Relaxed structures: VMoS2Se2

One point defect at a time was put into VMoS2Se2: Mo vacancy; V vacancy. The perfect cell has 24 atoms. Its lattice was held, and the atoms relaxed.

A neutral Mo vacancy in VMoS2Se2 (P3m1), 24-atom cell, spin-polarized, relaxed in PBE+D3(BJ) (VASP):
{"group": "P3m1", "cell": {"a": 6.426, "c": 12.145}, "sites": [["Mo", "3d", 0.5032, 0.0063, 0.7396], ["S", "1a", 0, 0, 0.1259], ["S", "1b", "1/3", "2/3", 0.6169], ["S", "3d", 0.0013, 0.5007, 0.1267], ["S", "3d", 0.3203, 0.1602, 0.6262], ["Se", "1a", 0, 0, 0.3782], ["Se", "1b", "1/3", "2/3", 0.8796], ["Se", "3d", 0.3403, 0.1702, 0.8886], ["Se", "3d", 0.5008, 0.0015, 0.3796], ["V", "1b", "1/3", "2/3", 0.244], ["V", "3d", 0.3336, 0.1668, 0.2424]]}

A neutral V vacancy in VMoS2Se2 (P3m1), 24-atom cell, spin-polarized, relaxed in PBE+D3(BJ) (VASP):
23
Lattice="6.4262 0 0 -3.2131 5.5652 0 0 0 12.1445" pbc="T T T"
S 1.67 0.885 1.411
S 3.226 3.697 1.486
S 4.882 0.961 1.688
S -0.003 3.63 1.688
V 3.132 1.78 2.869
V 1.597 4.637 2.867
V -1.587 4.736 2.869
Se 1.401 1.04 4.514
Se 3.267 3.673 4.504
Se 4.514 0.672 4.715
Se 0.063 4.093 4.715
S -0.004 1.851 7.557
S 3.204 1.852 7.563
S -1.614 4.637 7.563
S 1.621 4.623 7.578
Mo 1.602 0.924 9.089
Mo 4.817 0.922 9.085
Mo -0.002 3.706 9.085
Mo 3.217 3.702 9.097
Se 3.213 1.845 10.803
Se -0.006 1.852 10.799
Se -1.603 4.633 10.803
Se 1.604 4.633 10.804
